Relaxed structures: Zr6AlGaP

In Zr6AlGaP, every Zr atom was replaced by Hf or Ta. Each began in the structure of Zr6AlGaP, and the atoms and the lattice relaxed within its symmetry.

Zr6AlGaP (P-6), relaxed in r2SCAN+D3(BJ):
{"group": "P-6", "cell": {"a": 7.473, "c": 3.707}, "sites": [["Al", "1c", "1/3", "2/3", 0], ["Ga", "1e", "2/3", "1/3", 0], ["P", "1b", 0, 0, 0.5], ["Zr", "3j", 0.2569, 0.2542, 0], ["Zr", "3k", 0.3972, 0.0032, 0.5]]}

Zr6AlGaP (P-6), relaxed in HSEsol:
{"group": "P-6", "cell": {"a": 7.45, "c": 3.683}, "sites": [["Al", "1c", "1/3", "2/3", 0], ["Ga", "1e", "2/3", "1/3", 0], ["P", "1b", 0, 0, 0.5], ["Zr", "3j", 0.2552, 0.2531, 0], ["Zr", "3k", 0.3972, 0.0043, 0.5]]}

Hf6AlGaP (P-6), relaxed in PBEsol:
{"group": "P-6", "cell": {"a": 7.38, "c": 3.601}, "sites": [["Al", "1c", "1/3", "2/3", 0], ["Ga", "1e", "2/3", "1/3", 0], ["Hf", "3j", 0.2557, 0.2541, 0], ["Hf", "3k", 0.3964, 0.0037, 0.5], ["P", "1b", 0, 0, 0.5]]}

Hf6AlGaP (P-6), relaxed in r2SCAN+D3(BJ):
{"group": "P-6", "cell": {"a": 7.46, "c": 3.553}, "sites": [["Al", "1c", "1/3", "2/3", 0], ["Ga", "1e", "2/3", "1/3", 0], ["Hf", "3j", 0.2559, 0.2545, 0], ["Hf", "3k", 0.3977, 0.003, 0.5], ["P", "1b", 0, 0, 0.5]]}

Hf6AlGaP (P-6), relaxed in HSE06:
{"group": "P-6", "cell": {"a": 7.528, "c": 3.562}, "sites": [["Al", "1c", "1/3", "2/3", 0], ["Ga", "1e", "2/3", "1/3", 0], ["Hf", "3j", 0.2547, 0.2537, 0], ["Hf", "3k", 0.3982, 0.0029, 0.5], ["P", "1b", 0, 0, 0.5]]}

Hf6AlGaP (P-6), relaxed in HSEsol:
{"group": "P-6", "cell": {"a": 7.465, "c": 3.539}, "sites": [["Al", "1c", "1/3", "2/3", 0], ["Ga", "1e", "2/3", "1/3", 0], ["Hf", "3j", 0.255, 0.2539, 0], ["Hf", "3k", 0.398, 0.0035, 0.5], ["P", "1b", 0, 0, 0.5]]}

Ta6AlGaP (P-6), unstable to distortion according to a learned potential, relaxed in PBEsol:
{"group": "P-6", "cell": {"a": 7.176, "c": 3.298}, "sites": [["Al", "1c", "1/3", "2/3", 0], ["Ga", "1e", "2/3", "1/3", 0], ["P", "1b", 0, 0, 0.5], ["Ta", "3j", 0.2569, 0.2563, 0], ["Ta", "3k", 0.3795, 0.0042, 0.5]]}

Ta6AlGaP (P-6), unstable to distortion according to a learned potential, relaxed in r2SCAN+D3(BJ):
{"group": "P-6", "cell": {"a": 7.181, "c": 3.299}, "sites": [["Al", "1c", "1/3", "2/3", 0], ["Ga", "1e", "2/3", "1/3", 0], ["P", "1b", 0, 0, 0.5], ["Ta", "3j", 0.2569, 0.256, 0], ["Ta", "3k", 0.3778, 0.0024, 0.5]]}

Ta6AlGaP (P-6), unstable to distortion according to a learned potential, relaxed in HSE06:
{"group": "P-6", "cell": {"a": 7.225, "c": 3.309}, "sites": [["Al", "1c", "1/3", "2/3", 0], ["Ga", "1e", "2/3", "1/3", 0], ["P", "1b", 0, 0, 0.5], ["Ta", "3j", 0.2555, 0.2549, 0], ["Ta", "3k", 0.3729, 0.0013, 0.5]]}

Ta6AlGaP (P-6), unstable to distortion according to a learned potential, relaxed in HSEsol:
{"group": "P-6", "cell": {"a": 7.176, "c": 3.288}, "sites": [["Al", "1c", "1/3", "2/3", 0], ["Ga", "1e", "2/3", "1/3", 0], ["P", "1b", 0, 0, 0.5], ["Ta", "3j", 0.2557, 0.2553, 0], ["Ta", "3k", 0.3744, 0.003, 0.5]]}

Ta6AlGaP (P-6), held on the lattice of Zr6AlGaP, relaxed in r2SCAN:
{"group": "P-6", "cell": {"a": 7.517, "c": 3.723}, "sites": [["Al", "1c", "1/3", "2/3", 0], ["Ga", "1e", "2/3", "1/3", 0], ["P", "1b", 0, 0, 0.5], ["Ta", "3j", 0.2444, 0.2422, 0], ["Ta", "3k", 0.0001, 0.358, 0.5]]}

Ta6AlGaP (P-6), held on the lattice of Zr6AlGaP, relaxed in PBEsol:
{"group": "P-6", "cell": {"a": 7.436, "c": 3.691}, "sites": [["Al", "1c", "1/3", "2/3", 0], ["Ga", "1e", "2/3", "1/3", 0], ["P", "1b", 0, 0, 0.5], ["Ta", "3j", 0.2452, 0.2438, 0], ["Ta", "3k", 0.3674, 0.0116, 0.5]]}

Ta6AlGaP (P-6), held on the lattice of Zr6AlGaP, relaxed in r2SCAN+D3(BJ):
{"group": "P-6", "cell": {"a": 7.473, "c": 3.708}, "sites": [["Al", "1c", "1/3", "2/3", 0], ["Ga", "1e", "2/3", "1/3", 0], ["P", "1b", 0, 0, 0.5], ["Ta", "3j", 0.2452, 0.2432, 0], ["Ta", "3k", 0.3622, 0.004, 0.5]]}

Ta6AlGaP (P-6), held on the lattice of Zr6AlGaP, relaxed in HSE06:
{"group": "P-6", "cell": {"a": 7.511, "c": 3.702}, "sites": [["Al", "1c", "1/3", "2/3", 0], ["Ga", "1e", "2/3", "1/3", 0], ["P", "1b", 0, 0, 0.5], ["Ta", "3j", 0.2437, 0.2425, 0], ["Ta", "3k", 0.3566, 0.0005, 0.5]]}

Ta6AlGaP (P-6), held on the lattice of Zr6AlGaP, relaxed in HSEsol:
{"group": "P-6", "cell": {"a": 7.453, "c": 3.681}, "sites": [["Al", "1c", "1/3", "2/3", 0], ["Ga", "1e", "2/3", "1/3", 0], ["P", "1b", 0, 0, 0.5], ["Ta", "3j", 0.2441, 0.2429, 0], ["Ta", "3k", 0.3598, 0.0043, 0.5]]}
